Relaxed structures from a DFT study of La on Zr's site in ZrO2 (P21/c)

They can include metastable forms and reference structures, such as a clean host or a free molecule. Learned potentials proposed many of the starting structures, and made any amorphous part.

A periodic cell (LaO48Zr23, charge -1), relaxed in r2SCAN:
72
Lattice="6.0144 -5.2253 -5.2696 6.0144 5.2253 -5.2696 3.4302 0 10.5104" pbc="T T T"
O 8.506 0.847 -7.082
Zr 10.265 -0.206 -6.81
Zr 7.354 -2.803 -6.392
Zr 7.335 2.385 -6.386
O 9.101 -1.714 -6.141
O 10.937 1.244 -5.364
O 6.133 3.817 -5.305
O 6.263 -1.258 -5.164
O 11.431 -1.264 -5.158
O 8.123 -3.298 -4.506
O 8.084 1.772 -4.447
Zr 9.847 -2.363 -4.191
Zr 9.884 2.794 -4.168
Zr 6.918 0.217 -3.752
Zr 12.069 0.218 -3.75
O 8.682 -0.819 -3.474
O 5.328 1.292 -2.768
O 5.249 -3.802 -2.665
O 10.492 1.342 -2.745
O 5.859 -1.333 -2.529
O 10.976 -1.332 -2.531
O 5.705 3.756 -2.479
O 2.509 0.858 -1.802
O 7.667 0.872 -1.821
O 12.806 0.855 -1.83
O 7.741 -4.329 -1.656
Zr 14.538 -0.23 -1.577
Zr 4.257 -0.235 -1.538
Zr 9.402 -0.213 -1.54
Zr 6.494 -2.841 -1.101
Zr 6.473 2.365 -1.103
O 3.046 -1.731 -0.802
O 8.222 -1.724 -0.825
O 8.217 3.467 -0.829
O 4.905 1.258 -0.124
O 10.061 1.271 -0.127
O 5.401 -1.274 0.096
O 10.544 -1.263 0.096
O 7.23 1.739 0.825
O 12.386 1.758 0.811
O 7.207 -3.432 0.869
Zr 8.969 -2.387 1.089
Zr 8.968 2.82 1.079
La 0.94 0.138 1.481
Zr 6.046 0.207 1.532
Zr 11.212 0.222 1.499
O 12.952 -0.841 1.743
O 7.805 -0.847 1.792
O 7.792 4.361 1.778
O 2.868 -0.919 1.897
O 9.64 -3.883 2.468
O 9.622 1.349 2.495
O 4.486 1.354 2.508
O 10.115 -1.335 2.713
O 10.125 3.876 2.689
O 5.103 -1.358 2.77
O 6.809 0.88 3.442
Zr 8.536 -0.219 3.717
Zr 3.433 -0.234 3.773
Zr 5.601 2.397 4.136
Zr 5.647 -2.837 4.154
O 7.356 -1.723 4.438
O 7.276 3.502 4.411
O 9.124 -3.887 5.008
O 9.193 1.235 5.126
O 4.064 1.273 5.159
O 4.538 -1.275 5.369
O 6.364 1.725 6.068
Zr 8.067 2.794 6.33
Zr 8.127 -2.392 6.351
Zr 5.186 0.205 6.787
O 6.929 -0.883 7.07

A periodic cell (LaO48Zr23, charge +1), relaxed in r2SCAN:
72
Lattice="6.0144 -5.2253 -5.2696 6.0144 5.2253 -5.2696 3.4302 0 10.5104" pbc="T T T"
O 8.455 0.77 -7.042
Zr 10.198 -0.261 -6.772
Zr 7.323 2.372 -6.413
O 9.003 -1.89 -5.942
O 10.923 1.253 -5.408
O 6.105 3.79 -5.337
O 6.313 -1.308 -5.174
O 11.388 -1.273 -5.148
O 8.036 1.848 -4.431
Zr 9.868 2.774 -4.22
Zr 9.909 -2.349 -4.073
Zr 6.907 0.229 -3.772
Zr 12.085 0.24 -3.797
O 8.704 -0.766 -3.53
O 7.986 -3.147 -3.02
O 5.305 1.308 -2.752
O 10.523 1.349 -2.779
O 5.253 -3.864 -2.668
O 5.801 -1.286 -2.565
O 10.978 -1.327 -2.539
O 5.695 3.785 -2.484
O 7.951 -4.136 -1.896
O 7.673 0.92 -1.866
O 12.878 0.91 -1.921
O 2.425 0.838 -1.712
Zr 9.392 -0.175 -1.565
Zr 14.542 -0.248 -1.617
Zr 4.207 -0.207 -1.537
Zr 6.451 -2.753 -1.195
Zr 6.459 2.367 -1.12
O 3.047 -1.778 -0.86
O 8.191 3.587 -0.9
O 8.168 -1.633 -0.83
O 10.08 1.282 -0.16
O 4.868 1.275 -0.097
O 5.407 -1.285 0.045
O 10.521 -1.269 0.067
O 7.266 -3.548 0.656
O 7.256 1.716 0.753
O 12.442 1.684 0.789
Zr 8.935 -2.39 1.004
Zr 8.969 2.82 1.04
La 0.937 0.02 1.441
Zr 6.068 0.199 1.486
Zr 11.202 0.209 1.477
O 7.765 -0.907 1.796
O 12.873 -0.944 1.848
O 3.005 -0.766 1.756
O 7.762 4.304 1.785
O 9.609 -3.883 2.408
O 9.625 1.342 2.454
O 4.558 1.351 2.512
O 10.073 -1.334 2.648
O 10.106 3.868 2.665
O 5.144 -1.374 2.767
O 6.838 0.899 3.414
Zr 3.597 -0.292 3.721
Zr 8.509 -0.215 3.702
Zr 10.672 -2.747 3.963
Zr 5.69 -2.868 4.145
Zr 5.622 2.401 4.146
O 7.386 -1.737 4.461
O 7.236 3.566 4.456
O 9.269 -3.887 5.021
O 4.078 1.234 5.115
O 9.179 1.21 5.126
O 4.573 -1.31 5.355
O 6.351 1.708 6.072
Zr 8.042 2.775 6.333
Zr 8.135 -2.399 6.362
Zr 5.175 0.181 6.776
O 6.906 -0.884 7.065

A periodic cell (LaO96Zr47, charge -1), relaxed in r2SCAN:
144
Lattice="-4.2916 10.4506 -5.2504 -4.2916 -10.4506 -5.2504 -6.8758 0 10.5295" pbc="T T T"
La -7.644 0.136 -9.021
O -8.905 -1.469 -7.702
O -6.932 -4.359 -7.059
O -6.862 0.894 -6.879
Zr -10.361 -0.216 -6.756
Zr -8.123 -2.858 -6.338
Zr -8.116 2.381 -6.328
O -6.383 -1.756 -6.068
O -6.382 3.499 -6.054
O -4.611 -9.109 -5.486
O -4.53 -3.947 -5.369
O -4.542 6.449 -5.369
O -9.695 1.251 -5.313
O -4.504 1.277 -5.337
O -9.209 -1.275 -5.107
O -7.367 -3.49 -4.41
O -7.395 1.789 -4.36
O -7.395 6.958 -4.433
Zr -5.634 -2.395 -4.153
Zr -5.68 8.015 -4.163
Zr -5.615 -7.623 -4.149
Zr -10.778 -2.393 -4.13
Zr -5.63 2.834 -4.143
Zr -8.541 -5.02 -3.717
Zr -3.383 -5.003 -3.729
Zr -8.551 0.218 -3.707
Zr -3.395 0.229 -3.725
Zr -8.552 5.428 -3.722
Zr -3.39 5.439 -3.736
O -6.804 -6.101 -3.44
O -11.954 -0.87 -3.415
O -6.814 -0.863 -3.448
O -6.808 4.366 -3.44
O -4.978 6.514 -2.753
O -10.11 -3.884 -2.731
O -4.976 -3.882 -2.746
O -10.129 1.343 -2.704
O -4.983 1.342 -2.735
O -5.073 -9.031 -2.637
O -4.451 -6.551 -2.517
O -9.64 -1.349 -2.488
O -4.499 -1.346 -2.521
O -9.622 3.874 -2.507
O -4.484 3.867 -2.512
O -7.792 -4.376 -1.793
O -2.643 -4.353 -1.804
O -7.807 0.845 -1.773
O -12.957 0.857 -1.764
O -2.659 0.871 -1.818
O -7.795 6.09 -1.794
Zr -6.049 -5.46 -1.524
Zr -11.216 -0.223 -1.49
Zr -6.058 -0.218 -1.521
Zr -6.059 5.001 -1.524
Zr -8.96 -2.839 -1.097
Zr -3.85 -2.836 -1.117
Zr -8.973 2.387 -1.084
Zr -3.823 2.396 -1.096
Zr -8.967 7.622 -1.088
O -7.228 -6.989 -0.818
O -7.231 -1.759 -0.825
O -12.418 -1.725 -0.772
O -2.185 -1.715 -0.83
O -7.234 3.465 -0.821
O -2.113 3.509 -0.818
O -7.25 8.708 -0.794
O -10.525 -3.977 -0.108
O -5.417 -3.971 -0.111
O -10.546 1.264 -0.084
O -5.399 1.265 -0.11
O -10.539 6.501 -0.093
O -5.402 6.487 -0.106
O -10.051 -6.501 0.127
O -4.916 -6.501 0.118
O -10.051 -1.28 0.128
O -4.927 -1.269 0.116
O -10.032 3.971 0.122
O -4.916 3.956 0.117
O -8.22 -8.703 0.844
O -8.225 -3.471 0.836
O -8.225 1.747 0.842
O -3.078 1.756 0.828
O -13.348 1.944 0.794
O -8.218 6.969 0.841
O -13.385 -3.462 0.852
Zr -6.482 -7.63 1.117
Zr -11.587 -2.43 1.128
Zr -6.486 -2.394 1.109
Zr -6.487 2.825 1.108
Zr -11.617 2.857 1.106
Zr -9.384 -5.017 1.536
Zr -4.25 0.216 1.522
Zr -9.394 5.447 1.548
Zr -9.405 0.211 1.556
O -7.643 -6.076 1.792
O -7.644 -0.852 1.805
O -2.521 -0.855 1.792
O -12.784 4.411 1.81
O -7.657 4.358 1.813
O -12.571 -0.902 1.912
O -10.965 -3.895 2.534
O -5.817 -3.878 2.517
O -5.826 1.347 2.514
O -10.965 6.579 2.537
O -10.96 1.357 2.551
O -5.334 -1.351 2.744
O -5.335 3.874 2.747
O -10.484 9.109 2.726
O -10.488 -6.559 2.751
O -10.351 -1.364 2.799
O -10.478 3.893 2.767
O -8.631 -4.354 3.452
O -3.534 0.836 3.47
O -8.633 0.873 3.47
O -8.636 6.087 3.468
Zr -6.892 -5.43 3.732
Zr -6.904 -0.217 3.737
Zr -12.076 4.997 3.75
Zr -6.908 4.999 3.736
Zr -12.073 -5.441 3.753
Zr -12.022 -0.23 3.799
Zr -9.82 -8.025 4.153
Zr -9.806 -2.841 4.176
Zr -9.826 2.398 4.174
Zr -4.676 2.389 4.158
Zr -9.847 7.612 4.164
O -8.051 -6.946 4.388
O -8.086 3.478 4.445
O -8.065 -1.751 4.453
O -6.246 1.269 5.141
O -11.06 9.036 5.244
O -10.931 -6.468 5.375
O -10.922 -1.268 5.4
O -5.754 -1.263 5.372
O -10.913 3.942 5.391
O -9.072 -3.469 6.103
O -9.064 1.742 6.096
Zr -7.331 -2.39 6.368
Zr -7.34 2.831 6.369
Zr -5.109 0.216 6.79
O -8.534 -0.866 7.068
O -8.525 4.356 7.078
O -6.673 1.344 7.745
Zr -7.803 -0.228 8.974

A periodic cell (LaO96Zr47, charge +1), relaxed in r2SCAN:
144
Lattice="-4.2916 10.4506 -5.2504 -4.2916 -10.4506 -5.2504 -6.8758 0 10.5295" pbc="T T T"
La -7.621 0.031 -9.066
O -8.878 -1.434 -7.732
O -6.934 -4.329 -7.065
O -6.643 1.097 -7.109
Zr -10.37 -0.202 -6.759
Zr -8.139 2.489 -6.374
Zr -8.139 -2.835 -6.347
O -6.4 -1.625 -6.124
O -6.426 3.593 -6.003
O -4.535 -3.957 -5.373
O -4.542 6.452 -5.365
O -4.489 1.238 -5.347
O -9.692 1.28 -5.331
O -9.208 -1.257 -5.124
O -7.349 -3.473 -4.455
O -7.322 1.682 -4.524
O -7.402 6.925 -4.444
Zr -5.637 -2.375 -4.159
Zr -5.637 2.835 -4.154
Zr -5.713 8.008 -4.167
Zr -5.615 -7.619 -4.14
Zr -10.783 -2.369 -4.133
Zr -8.545 -5 -3.736
Zr -3.388 -4.986 -3.731
Zr -8.547 0.228 -3.728
Zr -3.394 0.229 -3.714
Zr -8.572 5.42 -3.696
Zr -3.407 5.445 -3.742
O -6.822 -6.103 -3.45
O -6.827 -0.88 -3.436
O -11.964 -0.841 -3.398
O -6.853 4.303 -3.398
O -4.989 -3.849 -2.752
O -10.118 -3.874 -2.743
O -10.134 1.337 -2.696
O -4.969 1.352 -2.735
O -4.99 6.53 -2.749
O -5.011 -9.047 -2.648
O -4.503 -6.491 -2.518
O -9.644 -1.335 -2.5
O -4.502 -1.324 -2.527
O -9.656 3.863 -2.472
O -4.48 3.885 -2.517
O -7.801 -4.346 -1.821
O -2.647 -4.325 -1.826
O -7.785 0.892 -1.817
O -2.626 0.899 -1.83
O -7.792 6.101 -1.8
O -13.02 0.848 -1.645
Zr -6.088 -5.43 -1.524
Zr -11.226 -0.208 -1.479
Zr -6.062 -0.213 -1.52
Zr -6.063 4.998 -1.52
Zr -8.964 -2.81 -1.111
Zr -3.87 -2.829 -1.119
Zr -8.972 2.378 -1.069
Zr -3.817 2.407 -1.103
Zr -8.976 7.611 -1.089
O -7.252 -6.951 -0.783
O -12.409 -1.747 -0.794
O -7.238 -1.743 -0.812
O -2.21 -1.699 -0.825
O -7.257 3.485 -0.793
O -2.078 3.505 -0.823
O -7.259 8.721 -0.789
O -12.449 3.351 -0.634
O -10.528 -3.956 -0.119
O -5.429 -3.972 -0.102
O -5.383 1.276 -0.114
O -10.542 6.47 -0.089
O -5.4 6.502 -0.111
O -10.586 1.277 -0.042
O -10.049 -6.48 0.112
O -4.914 -6.509 0.121
O -10.04 -1.273 0.112
O -4.929 -1.269 0.116
O -4.913 3.961 0.109
O -10.068 3.949 0.17
O -8.214 -3.492 0.838
O -8.215 1.731 0.833
O -3.039 1.731 0.806
O -8.224 6.987 0.85
O -8.23 -8.708 0.861
O -13.417 -3.395 0.882
Zr -6.493 -7.647 1.122
Zr -11.587 -2.442 1.099
Zr -6.475 -2.407 1.118
Zr -6.479 2.829 1.108
Zr -11.546 2.872 1.249
Zr -9.377 -5.008 1.519
Zr -9.367 0.193 1.542
Zr -4.249 0.218 1.517
Zr -9.376 5.465 1.553
O -7.629 -0.863 1.805
O -2.525 -0.864 1.805
O -12.438 -0.764 1.807
O -12.766 4.442 1.79
O -7.658 4.36 1.813
O -7.706 -6.166 1.897
O -13.468 2.089 2.315
O -10.95 -3.896 2.523
O -5.858 -3.92 2.545
O -5.819 1.343 2.509
O -10.959 6.583 2.538
O -10.88 1.352 2.577
O -10.529 -6.547 2.703
O -5.32 -1.37 2.741
O -5.329 3.879 2.734
O -10.313 -1.389 2.812
O -10.48 3.893 2.78
O -8.66 -4.443 3.498
O -8.617 0.848 3.485
O -3.517 0.869 3.456
O -8.643 6.074 3.483
Zr -12.105 -5.41 3.744
Zr -6.888 -0.224 3.736
Zr -6.89 5.014 3.72
Zr -6.938 -5.5 3.793
Zr -11.848 -0.29 3.774
Zr -12.091 5.032 3.758
Zr -9.922 -7.965 4.015
Zr -9.77 -2.879 4.188
Zr -9.797 2.39 4.194
Zr -4.682 2.396 4.156
Zr -9.844 7.612 4.151
O -8.038 -1.79 4.438
O -8.074 3.478 4.425
O -11.337 -9.092 5.067
O -6.242 1.271 5.132
O -11.09 9.029 5.217
O -10.886 -6.502 5.379
O -10.883 -1.306 5.4
O -5.75 -1.262 5.376
O -10.924 3.93 5.389
O -9.07 -3.467 6.106
O -9.064 1.746 6.094
Zr -7.356 2.846 6.327
Zr -7.323 -2.397 6.364
Zr -5.118 0.204 6.787
O -8.533 -0.875 7.071
O -8.534 4.387 7.054
O -6.69 1.357 7.715
O -6.195 -1.337 7.973
Zr -7.813 -0.241 8.957

A periodic cell (LaO48Zr23, charge +1), relaxed in HSE06:
72
Lattice="6.0144 -5.2253 -5.2696 6.0144 5.2253 -5.2696 3.4302 0 10.5104" pbc="T T T"
O 8.466 0.78 -7.053
Zr 10.193 -0.26 -6.773
Zr 7.324 2.372 -6.41
O 8.991 -1.891 -5.922
O 10.926 1.252 -5.405
O 6.305 -1.313 -5.165
O 11.376 -1.269 -5.137
O 8.041 1.839 -4.446
Zr 9.863 2.775 -4.225
Zr 9.911 -2.332 -4.068
Zr 6.917 0.23 -3.77
Zr 12.089 0.248 -3.796
O 8.713 -0.751 -3.517
O 7.983 -3.16 -3.027
O 5.315 1.304 -2.762
O 10.536 1.351 -2.783
O 5.259 -3.856 -2.663
O 5.794 -1.288 -2.559
O 10.963 -1.328 -2.533
O 5.683 3.779 -2.473
O 7.954 -4.112 -1.921
O 7.675 0.929 -1.873
O 12.887 0.923 -1.933
O 2.436 0.854 -1.73
Zr 14.533 -0.258 -1.622
Zr 9.387 -0.171 -1.565
Zr 4.203 -0.21 -1.542
Zr 6.448 -2.749 -1.19
Zr 6.459 2.361 -1.118
O 8.181 3.6 -0.886
O 3.036 -1.762 -0.845
O 8.161 -1.626 -0.823
O 10.094 1.284 -0.167
O 4.879 1.271 -0.103
O 5.399 -1.289 0.05
O 10.51 -1.272 0.076
O 7.271 -3.553 0.644
O 7.265 1.709 0.738
O 12.455 1.666 0.771
Zr 8.93 -2.388 0.997
Zr 8.966 2.824 1.037
La 0.934 0.019 1.442
Zr 6.076 0.202 1.489
Zr 11.207 0.208 1.48
O 7.76 -0.915 1.805
O 2.997 -0.8 1.778
O 7.751 4.291 1.8
O 12.862 -0.96 1.867
O 9.623 -3.878 2.399
O 9.64 1.346 2.448
O 4.573 1.353 2.503
O 10.067 -1.336 2.661
O 10.098 3.874 2.664
O 5.139 -1.366 2.78
O 6.855 0.913 3.395
Zr 3.597 -0.298 3.717
Zr 8.505 -0.214 3.702
Zr 10.672 -2.748 3.963
Zr 5.698 -2.867 4.144
Zr 5.624 2.398 4.145
O 7.38 -1.723 4.48
O 7.221 3.572 4.47
O 9.287 -3.89 5.013
O 4.092 1.23 5.102
O 9.193 1.202 5.116
O 9.52 3.777 5.168
O 4.557 -1.307 5.354
O 6.363 1.691 6.054
Zr 8.031 2.768 6.332
Zr 8.134 -2.396 6.363
Zr 5.176 0.181 6.775
O 6.893 -0.898 7.082

A periodic cell (LaO48Zr23, charge -1), relaxed in HSE06:
72
Lattice="6.0144 -5.2253 -5.2696 6.0144 5.2253 -5.2696 3.4302 0 10.5104" pbc="T T T"
O 8.511 0.857 -7.093
Zr 10.261 -0.208 -6.816
Zr 7.359 -2.803 -6.389
Zr 7.335 2.383 -6.384
O 9.096 -1.702 -6.132
O 10.945 1.245 -5.367
O 6.12 3.81 -5.306
O 6.253 -1.259 -5.156
O 11.421 -1.261 -5.15
O 8.136 -3.295 -4.52
O 8.086 1.766 -4.457
Zr 9.844 -2.358 -4.196
Zr 9.878 2.795 -4.171
Zr 6.919 0.218 -3.748
Zr 12.071 0.219 -3.747
O 8.676 -0.822 -3.462
O 5.337 1.289 -2.775
O 10.501 1.343 -2.752
O 5.254 -3.8 -2.663
O 5.848 -1.332 -2.523
O 10.963 -1.331 -2.524
O 5.694 3.754 -2.472
O 2.516 0.866 -1.812
O 7.672 0.882 -1.831
O 12.811 0.863 -1.842
O 7.749 -4.324 -1.66
Zr 14.533 -0.23 -1.578
Zr 4.254 -0.235 -1.541
Zr 9.396 -0.212 -1.543
Zr 6.499 -2.843 -1.098
Zr 6.473 2.366 -1.101
O 3.035 -1.719 -0.79
O 8.217 -1.717 -0.814
O 8.21 3.471 -0.818
O 4.916 1.256 -0.128
O 10.073 1.272 -0.135
O 5.39 -1.276 0.103
O 10.533 -1.263 0.102
O 7.235 1.731 0.811
O 12.392 1.75 0.798
O 7.213 -3.44 0.858
Zr 8.967 -2.388 1.086
Zr 8.963 2.82 1.075
La 0.94 0.137 1.475
Zr 6.052 0.205 1.538
Zr 11.215 0.223 1.502
O 7.801 -0.856 1.802
O 12.943 -0.849 1.751
O 7.784 4.353 1.791
O 2.873 -0.93 1.91
O 9.652 -3.884 2.459
O 9.632 1.349 2.487
O 4.497 1.354 2.502
O 10.106 -1.336 2.719
O 10.114 3.878 2.694
O 5.1 -1.357 2.778
O 6.817 0.887 3.43
Zr 8.532 -0.221 3.714
Zr 3.431 -0.236 3.773
Zr 5.606 2.395 4.137
Zr 5.654 -2.835 4.155
O 7.265 3.508 4.422
O 7.353 -1.715 4.454
O 9.136 -3.888 5.001
O 9.202 1.232 5.119
O 4.076 1.272 5.151
O 4.526 -1.274 5.376
O 6.372 1.717 6.056
Zr 8.063 2.794 6.329
Zr 8.125 -2.396 6.35
Zr 5.191 0.207 6.79
O 6.922 -0.893 7.082

A periodic cell (LaO48Zr23, net moment 1 μB), relaxed in HSE06:
72
Lattice="6.0144 -5.2253 -5.2696 6.0144 5.2253 -5.2696 3.4302 0 10.5104" pbc="T T T"
O 8.511 0.852 -7.077
Zr 10.268 -0.227 -6.847
Zr 7.356 -2.79 -6.379
Zr 7.304 2.38 -6.4
O 9.112 -1.731 -6.152
O 10.94 1.236 -5.389
O 6.128 3.82 -5.302
O 6.224 -1.268 -5.164
O 11.427 -1.257 -5.168
O 8.108 -3.254 -4.473
O 8.039 1.832 -4.412
Zr 9.881 2.673 -4.281
Zr 9.843 -2.343 -4.191
Zr 6.897 0.201 -3.743
Zr 12.088 0.204 -3.745
O 8.694 -0.765 -3.499
O 5.325 1.284 -2.764
O 10.511 1.363 -2.754
O 5.303 -3.834 -2.69
O 5.854 -1.345 -2.54
O 10.966 -1.306 -2.53
O 5.724 3.752 -2.502
O 2.501 0.84 -1.768
O 7.643 0.848 -1.809
O 12.807 0.852 -1.83
O 7.729 -4.376 -1.643
Zr 14.542 -0.223 -1.573
Zr 4.258 -0.241 -1.538
Zr 9.387 -0.204 -1.549
Zr 6.512 -2.832 -1.114
Zr 6.474 2.37 -1.105
O 8.233 3.458 -0.855
O 8.243 -1.755 -0.849
O 3.02 -1.74 -0.798
O 4.909 1.259 -0.116
O 10.062 1.268 -0.127
O 5.395 -1.293 0.076
O 10.523 -1.26 0.108
O 12.384 1.733 0.793
O 7.219 1.758 0.82
O 7.197 -3.429 0.856
Zr 8.95 -2.381 1.101
Zr 8.96 2.815 1.077
La 1.026 0.104 1.47
Zr 6.023 0.246 1.515
Zr 11.201 0.204 1.516
O 12.939 -0.856 1.749
O 7.758 -0.85 1.792
O 7.805 4.377 1.768
O 3.15 -0.84 1.881
O 9.65 -3.874 2.483
O 9.616 1.344 2.488
O 4.487 1.403 2.536
O 10.081 -1.33 2.724
O 10.106 3.868 2.699
O 4.983 -1.294 2.764
O 6.78 0.872 3.432
Zr 8.496 -0.221 3.712
Zr 3.421 -0.166 3.888
Zr 5.603 2.422 4.146
Zr 5.642 -2.872 4.186
O 7.314 -1.729 4.436
O 7.281 3.494 4.405
O 9.155 -3.914 5.036
O 9.198 1.225 5.12
O 4.068 1.291 5.197
O 4.53 -1.264 5.396
O 6.37 1.719 6.069
Zr 8.13 -2.418 6.349
Zr 8.067 2.784 6.324
Zr 5.206 0.208 6.824
O 6.928 -0.903 7.092

A periodic cell (LaO48Zr23, charge +1), relaxed in DD-RSH-CAM:
72
Lattice="6.0144 -5.2253 -5.2696 6.0144 5.2253 -5.2696 3.4302 0 10.5104" pbc="T T T"
O 8.49 0.809 -7.083
Zr 10.188 -0.262 -6.77
Zr 7.324 2.373 -6.41
O 8.98 -1.871 -5.901
O 10.942 1.254 -5.415
O 6.285 -1.317 -5.155
O 11.359 -1.266 -5.124
O 8.06 1.801 -4.483
Zr 9.857 2.768 -4.226
Zr 9.904 -2.331 -4.061
Zr 6.919 0.231 -3.775
Zr 12.092 0.251 -3.798
O 8.704 -0.759 -3.494
O 7.999 -3.183 -3.047
O 5.33 1.304 -2.776
O 10.554 1.352 -2.792
O 5.275 -3.856 -2.67
O 5.781 -1.286 -2.553
O 10.946 -1.333 -2.521
O 5.671 3.784 -2.46
O 12.903 0.946 -1.959
O 7.969 -4.093 -1.938
O 7.686 0.949 -1.896
O 2.459 0.884 -1.767
Zr 14.523 -0.26 -1.617
Zr 9.381 -0.17 -1.564
Zr 4.199 -0.209 -1.545
Zr 6.451 -2.75 -1.193
Zr 6.465 2.361 -1.118
O 8.172 3.608 -0.85
O 3.012 -1.724 -0.812
O 8.152 -1.616 -0.813
O 10.111 1.285 -0.178
O 4.899 1.268 -0.116
O 5.382 -1.298 0.059
O 10.493 -1.273 0.087
O 7.283 -3.572 0.621
O 12.473 1.645 0.744
O 7.277 1.688 0.718
Zr 8.926 -2.385 0.998
Zr 8.959 2.824 1.04
La 0.927 0.011 1.452
Zr 6.081 0.203 1.488
Zr 11.216 0.214 1.477
O 2.958 -0.852 1.828
O 7.748 -0.935 1.821
O 7.735 4.272 1.827
O 12.846 -0.983 1.889
O 9.64 -3.873 2.385
O 9.659 1.35 2.436
O 4.582 1.346 2.492
O 10.053 -1.324 2.671
O 10.081 3.884 2.676
O 5.131 -1.355 2.797
O 6.872 0.937 3.366
Zr 3.587 -0.303 3.729
Zr 8.499 -0.215 3.702
Zr 10.677 -2.743 3.952
Zr 5.704 -2.865 4.142
Zr 5.627 2.395 4.14
O 7.364 -1.699 4.501
O 7.204 3.594 4.495
O 9.309 -3.893 5.001
O 4.109 1.233 5.093
O 9.209 1.2 5.1
O 9.508 3.773 5.181
O 4.54 -1.308 5.371
O 6.388 1.663 6.022
Zr 8.025 2.771 6.335
Zr 8.126 -2.392 6.362
Zr 5.179 0.186 6.776
O 6.881 -0.92 7.104

A periodic cell (LaO48Zr23, charge -1), relaxed in DD-RSH-CAM:
72
Lattice="6.0144 -5.2253 -5.2696 6.0144 5.2253 -5.2696 3.4302 0 10.5104" pbc="T T T"
O 8.53 0.893 -7.127
Zr 10.254 -0.203 -6.815
Zr 7.368 -2.8 -6.393
Zr 7.336 2.382 -6.385
O 9.077 -1.655 -6.1
O 10.963 1.249 -5.378
O 6.102 3.8 -5.296
O 6.238 -1.27 -5.138
O 11.406 -1.263 -5.138
O 8.167 -3.329 -4.56
O 8.103 1.731 -4.491
Zr 9.84 -2.353 -4.194
Zr 9.872 2.791 -4.173
Zr 12.075 0.223 -3.75
Zr 6.922 0.217 -3.749
O 8.653 -0.855 -3.43
O 5.351 1.286 -2.789
O 10.517 1.34 -2.767
O 5.271 -3.801 -2.673
O 5.831 -1.327 -2.508
O 10.946 -1.328 -2.51
O 5.68 3.755 -2.463
O 7.689 0.912 -1.861
O 12.831 0.892 -1.871
O 2.537 0.901 -1.848
O 7.771 -4.29 -1.687
Zr 14.524 -0.236 -1.582
Zr 4.248 -0.237 -1.539
Zr 9.39 -0.212 -1.541
Zr 6.506 -2.843 -1.097
Zr 6.48 2.363 -1.102
O 3.008 -1.682 -0.758
O 8.198 -1.685 -0.784
O 8.19 3.5 -0.785
O 4.935 1.26 -0.144
O 10.09 1.277 -0.149
O 5.37 -1.279 0.118
O 10.516 -1.264 0.116
O 7.233 -3.467 0.832
O 7.256 1.699 0.782
O 12.414 1.72 0.766
Zr 8.963 -2.383 1.087
Zr 8.956 2.822 1.077
La 0.955 0.132 1.474
Zr 6.058 0.206 1.537
Zr 11.219 0.229 1.498
O 7.784 -0.886 1.835
O 12.922 -0.877 1.78
O 7.762 4.321 1.821
O 2.847 -0.984 1.952
O 9.669 -3.884 2.443
O 4.515 1.35 2.488
O 9.648 1.348 2.474
O 10.092 -1.331 2.735
O 10.096 3.885 2.706
O 5.09 -1.347 2.796
O 6.838 0.915 3.401
Zr 8.527 -0.226 3.72
Zr 3.425 -0.239 3.778
Zr 5.612 2.394 4.131
Zr 5.659 -2.834 4.15
O 7.337 -1.69 4.484
O 7.243 3.537 4.452
O 9.158 -3.891 4.989
O 9.22 1.228 5.104
O 4.095 1.275 5.137
O 4.506 -1.274 5.387
O 6.393 1.684 6.022
Zr 8.051 2.791 6.329
Zr 8.116 -2.391 6.356
Zr 5.193 0.209 6.787
O 6.902 -0.921 7.113

A periodic cell (LaO48Zr23, net moment 1 μB), relaxed in DD-RSH-CAM:
72
Lattice="6.0144 -5.2253 -5.2696 6.0144 5.2253 -5.2696 3.4302 0 10.5104" pbc="T T T"
O 8.531 0.885 -7.112
Zr 10.259 -0.227 -6.849
Zr 7.358 -2.795 -6.381
O 9.084 -1.684 -6.118
O 10.953 1.241 -5.399
O 6.117 3.806 -5.289
O 11.411 -1.258 -5.154
O 6.209 -1.278 -5.149
O 8.142 -3.299 -4.519
O 8.063 1.782 -4.459
Zr 9.875 2.67 -4.29
Zr 9.839 -2.337 -4.188
Zr 6.899 0.202 -3.747
Zr 12.091 0.207 -3.744
O 8.666 -0.809 -3.458
O 5.336 1.28 -2.779
O 10.529 1.363 -2.767
O 5.318 -3.835 -2.699
O 5.839 -1.338 -2.53
O 10.952 -1.299 -2.514
O 5.711 3.754 -2.49
O 12.827 0.881 -1.856
O 2.526 0.878 -1.81
O 7.666 0.887 -1.845
O 7.757 -4.335 -1.682
Zr 14.538 -0.229 -1.566
Zr 4.252 -0.242 -1.539
Zr 9.38 -0.206 -1.545
Zr 6.516 -2.829 -1.116
Zr 6.478 2.368 -1.104
O 2.995 -1.701 -0.768
O 8.216 -1.717 -0.813
O 8.205 3.497 -0.814
O 4.926 1.26 -0.131
O 10.078 1.275 -0.141
O 5.378 -1.3 0.084
O 10.507 -1.26 0.123
O 7.218 -3.462 0.824
O 7.241 1.725 0.79
O 12.403 1.704 0.762
Zr 8.945 -2.378 1.105
Zr 8.954 2.82 1.082
La 1.029 0.097 1.462
Zr 6.026 0.248 1.515
Zr 11.207 0.209 1.514
O 7.736 -0.883 1.824
O 12.919 -0.885 1.778
O 7.78 4.342 1.81
O 3.134 -0.893 1.929
O 9.664 -3.877 2.469
O 9.632 1.344 2.475
O 4.507 1.405 2.52
O 10.067 -1.326 2.737
O 10.091 3.877 2.712
O 4.984 -1.279 2.786
O 6.803 0.906 3.401
Zr 8.488 -0.225 3.715
Zr 3.418 -0.17 3.892
Zr 5.61 2.422 4.141
Zr 10.735 2.378 4.107
Zr 5.651 -2.876 4.184
O 7.259 3.526 4.439
O 7.297 -1.703 4.469
O 9.174 -3.917 5.027
O 9.208 1.221 5.106
O 4.084 1.298 5.181
O 4.511 -1.264 5.411
O 6.392 1.687 6.034
Zr 8.057 2.786 6.327
Zr 8.122 -2.419 6.353
Zr 5.21 0.211 6.821
O 6.912 -0.932 7.117
